Relaxed structures: SrZn4Ge3

The amount of Hf in SrZn4Ge3 was varied, by putting it in place of one Sr atom in cells of 64 and 32 atoms. In each cell the atoms and the lattice relaxed.

Hf substituting for Sr in SrZn4Ge3 (P4/mmm), 12.5% Hf, relaxed in r2SCAN:
{"group": "I4mm", "cell": {"a": 12.474, "c": 15.764}, "sites": [["Ge", "2a", 0, 0, 0.24], ["Ge", "2a", 0, 0, 0.7376], ["Ge", "4b", 0, 0.5, 0.2388], ["Ge", "8c", 0.2445, 0.2445, 0.7575], ["Ge", "8d", 0, 0.239, 0.0772], ["Ge", "8d", 0, 0.2486, 0.919], ["Ge", "8d", 0, 0.2497, 0.4173], ["Ge", "8d", 0, 0.2528, 0.5772], ["Hf", "2a", 0, 0, 0.0698], ["Sr", "2a", 0, 0, 0.5032], ["Sr", "4b", 0, 0.5, 0.005], ["Sr", "8c", 0.2493, 0.2493, 0.9899], ["Zn", "8c", 0.1127, 0.1127, 0.8412], ["Zn", "8c", 0.1235, 0.1235, 0.3355], ["Zn", "8c", 0.1285, 0.1285, 0.6591], ["Zn", "8c", 0.1387, 0.1387, 0.1664], ["Zn", "16e", 0.1199, 0.3798, 0.8353], ["Zn", "16e", 0.1285, 0.3665, 0.1593]]}

Hf substituting for Sr in SrZn4Ge3 (P4/mmm), 12.5% Hf, relaxed in PBEsol:
{"group": "I4mm", "cell": {"a": 12.44, "c": 15.534}, "sites": [["Ge", "2a", 0, 0, 0.2372], ["Ge", "2a", 0, 0, 0.7332], ["Ge", "4b", 0, 0.5, 0.2347], ["Ge", "8c", 0.2454, 0.2454, 0.7617], ["Ge", "8d", 0, 0.2379, 0.0768], ["Ge", "8d", 0, 0.2493, 0.4179], ["Ge", "8d", 0, 0.2495, 0.9173], ["Ge", "8d", 0, 0.2535, 0.579], ["Hf", "2a", 0, 0, 0.0618], ["Sr", "2a", 0, 0, 0.5074], ["Sr", "4b", 0, 0.5, 0.0073], ["Sr", "8c", 0.2491, 0.2491, 0.9882], ["Zn", "8c", 0.1112, 0.1112, 0.8405], ["Zn", "8c", 0.1209, 0.1209, 0.3359], ["Zn", "8c", 0.1313, 0.1313, 0.6602], ["Zn", "8c", 0.1381, 0.1381, 0.1663], ["Zn", "16e", 0.1172, 0.3812, 0.335], ["Zn", "16e", 0.1295, 0.3635, 0.1597]]}

Hf substituting for Sr in SrZn4Ge3 (P4/mmm), 25% Hf, relaxed in r2SCAN:
32
Lattice="-0.0191 8.8018 0.0006 -8.8018 0.0191 -0.0006 4.3918 4.3918 7.8802" pbc="T T T"
Sr -0.022 4.406 0.221
Sr -4.433 8.817 0.221
Ge -6.687 2.152 1.284
Ge -2.223 2.219 1.341
Ge -6.62 6.616 1.341
Ge -2.153 6.686 1.281
Zn -0.035 1.997 2.606
Zn -4.465 2.31 2.565
Zn -6.529 4.374 2.565
Zn -2.319 4.463 2.563
Zn -4.376 6.52 2.563
Zn -0.006 6.812 2.606
Zn -6.842 8.804 2.606
Zn -2.027 8.833 2.606
Ge -0.024 4.404 3.77
Ge -4.435 8.815 3.77
Ge -4.423 4.416 4.125
Ge -0.034 8.805 4.287
Zn -2.009 4.4 5.294
Zn 1.963 4.412 5.292
Zn -4.439 6.83 5.294
Zn -4.427 10.802 5.292
Zn -0.008 6.439 5.396
Zn -2.4 8.831 5.396
Zn 2.334 8.78 5.396
Zn -0.059 11.173 5.396
Ge -2.295 6.544 6.672
Ge 2.25 6.523 6.726
Ge -2.316 11.089 6.726
Ge 2.229 11.068 6.668
Hf -4.425 4.414 6.828
Sr -0.032 8.807 7.738

Hf substituting for Sr in SrZn4Ge3 (P4/mmm), 25% Hf, relaxed in HSE06:
32
Lattice="-0.043 8.8472 -0.0004 -8.8472 0.043 0.0004 4.4017 4.4017 7.9807" pbc="T T T"
Sr -0.034 4.429 0.21
Sr -4.48 8.874 0.21
Ge -2.152 6.757 1.249
Ge -6.753 2.156 1.255
Ge -2.268 2.268 1.371
Ge -6.641 6.641 1.371
Zn -0.048 2.027 2.618
Zn -4.528 2.32 2.587
Zn -6.589 4.38 2.587
Zn -2.328 4.531 2.583
Zn -4.378 6.581 2.583
Zn -0.015 6.822 2.62
Zn -6.881 8.86 2.618
Zn -2.086 8.894 2.62
Ge -0.037 4.423 3.842
Ge -4.486 8.872 3.842
Ge -4.457 4.451 4.192
Ge -0.061 8.847 4.312
Zn -2.033 4.416 5.373
Zn 1.962 4.438 5.371
Zn -4.493 6.876 5.373
Zn -4.47 10.871 5.371
Zn -0.007 6.493 5.482
Zn 2.296 8.797 5.481
Zn -2.415 8.901 5.482
Zn -0.112 11.205 5.481
Ge -2.324 6.585 6.744
Ge 2.205 11.113 6.74
Hf -4.459 4.45 6.917
Ge 2.253 6.539 6.858
Ge -2.369 11.161 6.858
Sr -0.058 8.85 7.845
